ZnBiAsO5 (P-1)

This crystal was modelled from MnBiAsO5 (P-1) by replacing Mn by Zn.

How was it computed?
Structure relaxed by HSE06 in the program VASP. Relaxed separately: r2SCAN (VASP), the machine-learned potential SevenNet-l3i5 and PBEsol (VASP).

Computing times, on virtual CPUs of a shared Intel Xeon server
Method | k-points | One run
HSE06 (VASP) | 3×2×2 | 6 min on 16 CPUs
PBEsol (VASP) | 5×4×4 | 3 min on 6 CPUs
r2SCAN (VASP) | 5×4×4 | 4.9 min on 16 CPUs
SevenNet-l3i5 | n/a | 1.2 s on 1 CPU
One run is the wall time to compute the 16-atom cell from scratch, at fixed geometry with those k-points, plus any analysis of its bands, orbitals and charges, which differs between methods. Semilocal runs correct the energies, forces and stresses of HSE06 (VASP) for a coarse k-mesh, and a single run's time leaves them out.

Spin-orbit coupling is left out of the properties listed below, though the crystal holds Bi. The HSE06 k-mesh is coarse, which can put its gap about 0.1 eV off.

Where are the atoms?
The crystal is triclinic (P-1). Its primitive cell in extended XYZ format, in Å:
16
Lattice="5.2407 0.0156 -0.0082 -2.1642 6.5716 -0.0426 -0.8025 -2.7715 6.3296" pbc="T T T"
O -0.606 1.693 1.709
O 2.88 2.123 4.57
O -0.507 4.343 0.977
O 2.782 -0.527 5.302
O 1.293 0.328 0.05
O 0.981 3.487 6.229
O 0.42 0.729 4.682
O 1.854 3.087 1.597
O 0.066 3.595 3.603
O 2.208 0.221 2.676
Zn -0.507 2.316 5.515
Zn 2.782 1.5 0.764
As 0.215 3.161 1.965
As 2.059 0.655 4.314
Bi 0.205 -0.496 1.632
Bi 2.069 4.312 4.646

Zn has 6 O at 2.02 to 2.37 Å; Bi has 5 O at 2.09 to 2.37 Å; As has 4 O at 1.68 to 1.70 Å.

What does the calculation predict?
Method | Band gap (eV) | Formation energy (eV/atom) | Volume per atom (Å³) | Harmonic-mean electron mass (m_e)
HSE06 | 4.68 | −1.403 | 13.59 | n/a
r2SCAN | 3.72 | −1.515 | 13.36 | 0.991
SevenNet-l3i5 | n/a | n/a | 14.15 | n/a
PBEsol | 3.08 | −1.402 | 13.30 | 1.033

In HSE06 the gap is indirect.